Relaxed structures: GeSb2Se4

One point defect at a time was put into GeSb2Se4: Sb vacancy (site 2 of 2); Sb interstitial; Se interstitial. The perfect cell has 28 atoms. Its lattice was held, and the atoms relaxed.

A neutral Sb vacancy (site 2 of 2) in GeSb2Se4 (R3m), 28-atom cell, relaxed in rev-vdW-DF2 (VASP):
{"group": "R3m", "cell": {"a": 8.043, "c": 38.937}, "sites": [["Ge", "3a", 0, 0, 0.578], ["Ge", "9b", 0.1673, 0.3347, 0.9029], ["Sb", "3a", 0, 0, 0.4205], ["Sb", "9b", 0.1669, 0.3339, 0.7613], ["Sb", "9b", 0.1687, 0.3373, 0.33], ["Se", "3a", 0, 0, 0.1359], ["Se", "3a", 0, 0, 0.2888], ["Se", "3a", 0, 0, 0.7117], ["Se", "3a", 0, 0, 0.8694], ["Se", "9b", 0.003, 0.5015, 0.1335], ["Se", "9b", 0.0038, 0.5019, 0.2892], ["Se", "9b", 0.005, 0.5025, 0.7109], ["Se", "9b", 0.1677, 0.3355, 0.2048]]}

A neutral Sb interstitial in GeSb2Se4 (R3m), 28-atom cell, relaxed in rev-vdW-DF2 (VASP):
{"group": "R3m", "cell": {"a": 8.043, "c": 38.937}, "sites": [["Ge", "3a", 0, 0, 0.0063], ["Ge", "9b", 0.0111, 0.5056, 0.0741], ["Sb", "3a", 0, 0, 0.0785], ["Sb", "3a", 0, 0, 0.5005], ["Sb", "3a", 0, 0, 0.9239], ["Sb", "9b", 0.002, 0.501, 0.4996], ["Sb", "9b", 0.1693, 0.3387, 0.2623], ["Se", "3a", 0, 0, 0.2126], ["Se", "3a", 0, 0, 0.3721], ["Se", "3a", 0, 0, 0.6363], ["Se", "3a", 0, 0, 0.7916], ["Se", "9b", 0.026, 0.513, 0.3742], ["Se", "9b", 0.1668, 0.3336, 0.5462], ["Se", "9b", 0.1681, 0.3363, 0.9674], ["Se", "9b", 0.1691, 0.3382, 0.1249]]}

A neutral Se interstitial in GeSb2Se4 (R3m), 28-atom cell, relaxed in rev-vdW-DF2 (VASP):
29
Lattice="-4.0217 6.9658 0 -8.0434 0 0 0 4.6439 12.9789" pbc="T T T"
Se -8.122 4.593 1.698
Se -4.029 4.592 1.698
Se -6.076 1.192 1.807
Se -2.054 1.161 1.756
Sb -6.076 5.703 3.519
Sb -10.097 5.717 3.613
Sb -8.097 2.29 3.725
Sb -4.055 2.29 3.726
Se -8.017 6.845 5.102
Se -4.135 6.845 5.101
Se -6.076 3.478 5.243
Se -2.054 3.477 5.298
Se -8.884 8.103 7.674
Se -3.272 8.108 7.67
Se -4.046 4.687 7.947
Se -8.102 4.685 7.95
Se -6.076 8.249 8.104
Ge -2.047 6.085 9.082
Ge -6.073 5.836 9.249
Ge -7.967 9.591 9.426
Ge -4.185 9.587 9.428
Se -8.068 6.957 11.29
Se -4.083 6.957 11.29
Se -10.097 10.46 11.286
Se -6.076 10.544 11.377
Sb -2.054 8.12 12.85
Sb -6.075 8.119 12.904
Sb -4.078 4.684 12.955
Sb -0.03 4.684 12.955
